Relaxed structures: TiVWMn

Films of TiVWMn with (110) faces were cut to different thicknesses. Each has the bulk's composition, and bare surfaces. The in-plane lattice was held at the bulk's, and all atoms relaxed.

The (110) surface of TiVWMn (F-43m), 4.2 Å film, relaxed in r2SCAN:
8
Lattice="6.0341 0 0 0 4.2668 0 0 0 15.1192" pbc="T T F"
V 4.659 0 6.433
Ti 2.935 2.133 6.39
W 0.087 2.133 6.71
Mn 1.37 0 6.804
Mn 4.387 2.133 8.315
W 3.105 0 8.409
Ti 5.952 0 8.729
V 1.642 2.133 8.687

The (110) surface of TiVWMn (F-43m), 4.2 Å film, relaxed in PBEsol:
8
Lattice="5.9948 0 0 0 4.239 0 0 0 15.1192" pbc="T T F"
Ti 2.924 2.119 6.394
V 4.624 0 6.463
W 0.086 2.119 6.705
Mn 1.359 0 6.802
Mn 4.356 2.119 8.317
W 3.083 0 8.414
Ti 5.921 0 8.726
V 1.626 2.119 8.657

The (110) surface of TiVWMn (F-43m), 6.4 Å film, relaxed in r2SCAN:
12
Lattice="6.0341 0 0 0 4.2668 0 0 0 17.2384" pbc="T T F"
V 4.577 0 6.436
Ti 2.983 2.133 6.424
W 0.03 2.133 6.587
Mn 1.471 0 6.672
W 3.043 0 8.619
Ti 6.015 0 8.619
V 1.5 2.133 8.619
Mn 4.507 2.133 8.619
Mn 1.471 0 10.567
W 0.03 2.133 10.651
V 4.577 0 10.802
Ti 2.983 2.133 10.815

The (110) surface of TiVWMn (F-43m), 6.4 Å film, relaxed in PBEsol:
12
Lattice="5.9948 0 0 0 4.239 0 0 0 17.2384" pbc="T T F"
Ti 2.967 2.119 6.429
V 4.546 0 6.478
W 0.028 2.119 6.593
Mn 1.457 0 6.682
W 3.023 0 8.619
Ti 5.977 0 8.619
V 1.498 2.119 8.619
Mn 4.479 2.119 8.619
Mn 1.457 0 10.556
W 0.028 2.119 10.645
V 4.546 0 10.761
Ti 2.967 2.119 10.81

The (110) surface of TiVWMn (F-43m), 8.5 Å film, relaxed in r2SCAN:
16
Lattice="6.0341 0 0 0 4.2668 0 0 0 19.3577" pbc="T T F"
V 4.587 0 6.432
Ti 2.977 2.133 6.422
W 0.023 2.133 6.61
Mn 1.467 0 6.689
W 3.035 0 8.563
Ti 6.027 0 8.647
V 1.498 2.133 8.623
Mn 4.521 2.133 8.566
V 4.515 0 10.734
Ti 3.01 2.133 10.71
Mn 1.504 0 10.792
W 0.018 2.133 10.794
W 3.04 0 12.748
Mn 4.484 2.133 12.668
Ti 5.994 0 12.936
V 1.57 2.133 12.926

The (110) surface of TiVWMn (F-43m), 8.5 Å film, relaxed in PBEsol:
16
Lattice="5.9948 0 0 0 4.239 0 0 0 19.3577" pbc="T T F"
Ti 2.965 2.119 6.44
V 4.55 0 6.481
W 0.022 2.119 6.617
Mn 1.456 0 6.709
W 3.015 0 8.578
Ti 5.989 0 8.65
V 1.491 2.119 8.63
Mn 4.492 2.119 8.573
V 4.489 0 10.728
Ti 2.991 2.119 10.708
Mn 1.494 0 10.785
W 0.017 2.119 10.78
Mn 4.454 2.119 12.648
W 3.019 0 12.74
Ti 5.962 0 12.918
V 1.552 2.119 12.877

The (110) surface of TiVWMn (F-43m), 10.6 Å film, relaxed in r2SCAN:
20
Lattice="6.0341 0 0 0 4.2668 0 0 0 21.4769" pbc="T T F"
V 4.583 0 6.429
Ti 2.979 2.133 6.417
W 0.019 2.133 6.599
Mn 1.467 0 6.676
W 3.035 0 8.581
Ti 6.028 0 8.633
V 1.508 2.133 8.599
Mn 4.523 2.133 8.572
Mn 1.516 0 10.738
V 4.504 0 10.738
W 0.001 2.133 10.738
Ti 3.017 2.133 10.738
Ti 6.028 0 12.844
W 3.035 0 12.896
V 1.508 2.133 12.878
Mn 4.523 2.133 12.904
Mn 1.467 0 14.801
W 0.019 2.133 14.878
V 4.583 0 15.048
Ti 2.979 2.133 15.06

The (110) surface of TiVWMn (F-43m), 10.6 Å film, relaxed in PBEsol:
20
Lattice="5.9948 0 0 0 4.239 0 0 0 21.4769" pbc="T T F"
Ti 2.964 2.119 6.443
V 4.546 0 6.486
W 0.016 2.119 6.617
Mn 1.453 0 6.7
W 3.014 0 8.6
Ti 5.99 0 8.645
V 1.501 2.119 8.614
Mn 4.493 2.119 8.585
Mn 1.509 0 10.738
V 4.481 0 10.738
W 0.005 2.119 10.738
Ti 2.999 2.119 10.738
Ti 5.99 0 12.831
W 3.014 0 12.877
V 1.501 2.119 12.863
Mn 4.493 2.119 12.892
Mn 1.453 0 14.777
W 0.016 2.119 14.86
V 4.546 0 14.991
Ti 2.964 2.119 15.034
